Relaxed structures: Ba2ScTiO6

In Ba2ScTiO6, a fraction x of the Ba atoms was replaced by Sr. Every composition used one cell of 10 atoms with 2 of these sites, and the atoms and the lattice relaxed.

Ba2ScTiO6 (Fm-3m), spin-polarized, relaxed in r2SCAN (our DFT code):
{"group": "Fm-3m", "cell": {"a": 8.17}, "sites": [["Ba", "8c", 0.25, 0.25, 0.25], ["O", "24e", 0, 0, 0.2585], ["Sc", "4a", 0, 0, 0], ["Ti", "4b", 0, 0, 0.5]]}

Ba2ScTiO6 (Fm-3m), spin-polarized, relaxed in PBEsol (our DFT code):
{"group": "Fm-3m", "cell": {"a": 8.114}, "sites": [["Ba", "8c", 0.25, 0.25, 0.25], ["O", "24e", 0, 0, 0.2581], ["Sc", "4a", 0, 0, 0], ["Ti", "4b", 0, 0, 0.5]]}

Ba2ScTiO6 (Fm-3m), spin-polarized, relaxed in AM05 (Quantum ESPRESSO) (doubtful):
{"group": "Fm-3m", "cell": {"a": 8.137}, "sites": [["Ba", "8c", 0.25, 0.25, 0.25], ["O", "24e", 0, 0, 0.2583], ["Sc", "4a", 0, 0, 0], ["Ti", "4b", 0, 0, 0.5]]}

Ba2ScTiO6 (Fm-3m), spin-polarized, relaxed in OFR2 (VASP) (doubtful):
{"group": "Fm-3m", "cell": {"a": 8.131}, "sites": [["Ba", "8c", 0.25, 0.25, 0.25], ["O", "24e", 0, 0, 0.2582], ["Sc", "4a", 0, 0, 0], ["Ti", "4b", 0, 0, 0.5]]}

Ba2ScTiO6 (Fm-3m), spin-polarized, relaxed in HSE06 (our DFT code):
{"group": "Fm-3m", "cell": {"a": 8.15}, "sites": [["Ba", "8c", 0.25, 0.25, 0.25], ["O", "24e", 0, 0, 0.2589], ["Sc", "4a", 0, 0, 0], ["Ti", "4b", 0, 0, 0.5]]}

Ba2ScTiO6 (Fm-3m), spin-polarized, relaxed in vdW-DF-cx (SIESTA) (doubtful):
{"group": "Fm-3m", "cell": {"a": 8.152}, "sites": [["Ba", "8c", 0.25, 0.25, 0.25], ["O", "24e", 0, 0, 0.258], ["Sc", "4a", 0, 0, 0], ["Ti", "4b", 0, 0, 0.5]]}

BaSrScTiO6 (F-43m), relaxed in AM05 (Quantum ESPRESSO):
{"group": "F-43m", "cell": {"a": 8.061}, "sites": [["Ba", "4c", 0.25, 0.25, 0.25], ["O", "24f", 0, 0, 0.2578], ["Sc", "4a", 0, 0, 0], ["Sr", "4d", 0.25, 0.25, 0.75], ["Ti", "4b", 0, 0, 0.5]]}

BaSrScTiO6 (F-43m), relaxed in OFR2 (VASP):
{"group": "F-43m", "cell": {"a": 8.062}, "sites": [["Ba", "4c", 0.25, 0.25, 0.25], ["O", "24f", 0, 0, 0.2578], ["Sc", "4a", 0, 0, 0], ["Sr", "4d", 0.25, 0.25, 0.75], ["Ti", "4b", 0, 0, 0.5]]}

BaSrScTiO6 (F-43m), relaxed in vdW-DF-cx (SIESTA):
{"group": "F-43m", "cell": {"a": 8.075}, "sites": [["Ba", "4c", 0.25, 0.25, 0.25], ["O", "24f", 0, 0, 0.2575], ["Sc", "4a", 0, 0, 0], ["Sr", "4d", 0.25, 0.25, 0.75], ["Ti", "4b", 0, 0, 0.5]]}

Sr2ScTiO6 (Fm-3m), relaxed in PBEsol (our DFT code):
{"group": "Fm-3m", "cell": {"a": 7.968}, "sites": [["O", "24e", 0, 0, 0.2573], ["Sc", "4a", 0, 0, 0], ["Sr", "8c", 0.25, 0.25, 0.25], ["Ti", "4b", 0, 0, 0.5]]}

Sr2ScTiO6 (Fm-3m), relaxed in OFR2 (VASP):
{"group": "Fm-3m", "cell": {"a": 7.987}, "sites": [["O", "24e", 0, 0, 0.2574], ["Sc", "4a", 0, 0, 0], ["Sr", "8c", 0.25, 0.25, 0.25], ["Ti", "4b", 0, 0, 0.5]]}

Sr2ScTiO6 (Fm-3m), relaxed in HSE06 (our DFT code):
{"group": "Fm-3m", "cell": {"a": 7.991}, "sites": [["O", "24e", 0, 0, 0.2579], ["Sc", "4a", 0, 0, 0], ["Sr", "8c", 0.25, 0.25, 0.25], ["Ti", "4b", 0, 0, 0.5]]}

Sr2ScTiO6 (Fm-3m), relaxed in vdW-DF-cx (SIESTA):
{"group": "Fm-3m", "cell": {"a": 7.994}, "sites": [["O", "24e", 0, 0, 0.2571], ["Sc", "4a", 0, 0, 0], ["Sr", "8c", 0.25, 0.25, 0.25], ["Ti", "4b", 0, 0, 0.5]]}
